Crystal record: VW3Se8 (Imm2)

This crystal was built from NbW3Se8 (Imm2; itself made from WSe2 by substitution) by replacing Nb by V.

We optimised the atoms and lattice with plane-wave r2SCAN+D3(BJ) in VASP, keeping the symmetry. For comparison we relaxed it with rev-vdW-DF2 (VASP).

Computing times, on virtual CPUs of a shared Intel Xeon server
Method | k-points | One run
r2SCAN+D3(BJ) (VASP) | 9×9×9 | 4.4 min on 12 CPUs
rev-vdW-DF2 (VASP) | 9×9×9 | 3.5 min on 12 CPUs
r2SCAN+rVV10 (VASP) | 9×9×9 | 8.4 min on 8 CPUs
One run is the wall time to compute the 12-atom cell from scratch, at fixed geometry with those k-points, plus any analysis of its bands, orbitals and charges, which differs between methods.

The density of states is a broadened average over interpolated bands, and can be 20% or more from the value at the Fermi level itself.

Formation energy (eV/atom): r2SCAN+D3(BJ) gives −0.648, rev-vdW-DF2 gives −0.583
Volume per atom (Å³): r2SCAN+D3(BJ) gives 20.34, rev-vdW-DF2 gives 20.39
Density of states within 0.4 eV of E_F (states/eV per atom): r2SCAN+D3(BJ) gives 0.28, rev-vdW-DF2 gives 0.34

It has no band gap in r2SCAN+D3(BJ), and the states at the Fermi level are mainly V d and W d. The tight-binding model GFN1-xTB disagrees on the volume per atom, giving 17.99 Å³.

data_VW3Se8
_symmetry_space_group_name_H-M 'Imm2'
_symmetry_Int_Tables_number 44
_cell_length_a 3.305
_cell_length_b 25.787
_cell_length_c 5.729
_cell_angle_alpha 90
_cell_angle_beta 90
_cell_angle_gamma 90
loop_
_atom_site_label
_atom_site_fract_x
_atom_site_fract_y
_atom_site_fract_z
Se1 0 0.4371 0.6734
Se2 0 0.1856 0.3331
Se3 0 0.3145 0.3335
Se4 0 0.0623 0.6606
V1 0 0 0.3242
W1 0 0.2499 0.6666
W2 0 0.5 0.3414